Relaxed structures: MgSe

Biaxial strain was applied to MgSe in the (11-20) plane. Positive strain is tensile. The atoms and the rest of the lattice relaxed, so that the only stress is the imposed one.

MgSe (P63mc), relaxed in BEEF-vdW (VASP):
{"group": "P6_3mc", "cell": {"a": 4.263, "c": 6.901}, "sites": [["Mg", "2b", "1/3", "2/3", 0.0003], ["Se", "2b", "1/3", "2/3", 0.3781]]}

MgSe (P63mc), relaxed in r2SCAN+rVV10 (our DFT code):
{"group": "P6_3mc", "cell": {"a": 4.209, "c": 6.791}, "sites": [["Mg", "2b", "1/3", "2/3", 0.9998], ["Se", "2b", "1/3", "2/3", 0.3786]]}

MgSe (P63mc), -0.75% biaxial strain in the (11-20) plane, relaxed in r2SCAN (our DFT code):
{"group": "Cmc2_1", "cell": {"a": 4.255, "b": 7.258, "c": 6.762}, "sites": [["Mg", "4a", 0, 0.3335, 0.001], ["Se", "4a", 0, 0.331, 0.6206]]}

MgSe (P63mc), -0.75% biaxial strain in the (11-20) plane, relaxed in PBEsol (our DFT code):
{"group": "Cmc2_1", "cell": {"a": 4.256, "b": 7.255, "c": 6.732}, "sites": [["Mg", "4a", 0, 0.3336, 0.0016], ["Se", "4a", 0, 0.3307, 0.62]]}

MgSe (P63mc), -0.75% biaxial strain in the (11-20) plane, relaxed in BEEF-vdW (VASP):
{"group": "Cmc2_1", "cell": {"a": 4.295, "b": 7.329, "c": 6.848}, "sites": [["Mg", "4a", 0, 0.3328, 0.0005], ["Se", "4a", 0, 0.3317, 0.6211]]}

MgSe (P63mc), -0.75% biaxial strain in the (11-20) plane, relaxed in r2SCAN+rVV10 (our DFT code):
{"group": "Cmc2_1", "cell": {"a": 4.243, "b": 7.235, "c": 6.74}, "sites": [["Mg", "4a", 0, 0.3335, 0.0011], ["Se", "4a", 0, 0.3309, 0.6205]]}

MgSe (P63mc), +0.75% biaxial strain in the (11-20) plane, relaxed in r2SCAN (our DFT code):
{"group": "Cmc2_1", "cell": {"a": 4.191, "b": 7.368, "c": 6.865}, "sites": [["Mg", "4a", 0, 0.3333, 0.4994], ["Se", "4a", 0, 0.3354, 0.1222]]}

MgSe (P63mc), +0.75% biaxial strain in the (11-20) plane, relaxed in PBEsol (our DFT code):
{"group": "Cmc2_1", "cell": {"a": 4.186, "b": 7.365, "c": 6.833}, "sites": [["Mg", "4a", 0, 0.3332, 0.4999], ["Se", "4a", 0, 0.3356, 0.1217]]}

MgSe (P63mc), +0.75% biaxial strain in the (11-20) plane, relaxed in BEEF-vdW (VASP):
{"group": "Cmc2_1", "cell": {"a": 4.235, "b": 7.44, "c": 6.952}, "sites": [["Mg", "4a", 0, 0.3336, 0.4992], ["Se", "4a", 0, 0.335, 0.1224]]}

MgSe (P63mc), +0.75% biaxial strain in the (11-20) plane, relaxed in r2SCAN+rVV10 (our DFT code):
{"group": "Cmc2_1", "cell": {"a": 4.177, "b": 7.345, "c": 6.842}, "sites": [["Mg", "4a", 0, 0.3333, 0.4994], ["Se", "4a", 0, 0.3355, 0.1222]]}

MgSe (P63mc), +1.5% biaxial strain in the (11-20) plane, relaxed in r2SCAN (our DFT code):
{"group": "Cmc2_1", "cell": {"a": 4.163, "b": 7.423, "c": 6.916}, "sites": [["Mg", "4a", 0, 0.3333, 0.4987], ["Se", "4a", 0, 0.3372, 0.1229]]}

MgSe (P63mc), +1.5% biaxial strain in the (11-20) plane, relaxed in BEEF-vdW (VASP):
{"group": "Cmc2_1", "cell": {"a": 4.207, "b": 7.495, "c": 7.003}, "sites": [["Mg", "4a", 0, 0.3338, 0.4986], ["Se", "4a", 0, 0.3365, 0.123]]}

MgSe (P63mc), +1.5% biaxial strain in the (11-20) plane, relaxed in r2SCAN+rVV10 (our DFT code):
{"group": "Cmc2_1", "cell": {"a": 4.147, "b": 7.399, "c": 6.893}, "sites": [["Mg", "4a", 0, 0.3333, 0.4987], ["Se", "4a", 0, 0.3374, 0.1229]]}

MgSe (P63mc), +1.5% biaxial strain in the (11-20) plane, other dimensions held, relaxed in r2SCAN (our DFT code):
{"group": "Cmc2_1", "cell": {"a": 4.222, "b": 7.423, "c": 6.916}, "sites": [["Mg", "4a", 0, 0.3333, 0.4994], ["Se", "4a", 0, 0.3353, 0.1222]]}

MgSe (P63mc), +1.5% biaxial strain in the (11-20) plane, other dimensions held, relaxed in PBEsol (our DFT code):
{"group": "Cmc2_1", "cell": {"a": 4.22, "b": 7.42, "c": 6.884}, "sites": [["Mg", "4a", 0, 0.3332, 0.4999], ["Se", "4a", 0, 0.3354, 0.1217]]}

MgSe (P63mc), +1.5% biaxial strain in the (11-20) plane, other dimensions held, relaxed in BEEF-vdW (VASP):
{"group": "Cmc2_1", "cell": {"a": 4.263, "b": 7.495, "c": 7.003}, "sites": [["Mg", "4a", 0, 0.3336, 0.4992], ["Se", "4a", 0, 0.335, 0.1224]]}

MgSe (P63mc), +1.5% biaxial strain in the (11-20) plane, other dimensions held, relaxed in r2SCAN+rVV10 (our DFT code):
{"group": "Cmc2_1", "cell": {"a": 4.209, "b": 7.399, "c": 6.893}, "sites": [["Mg", "4a", 0, 0.3333, 0.4994], ["Se", "4a", 0, 0.3353, 0.1222]]}
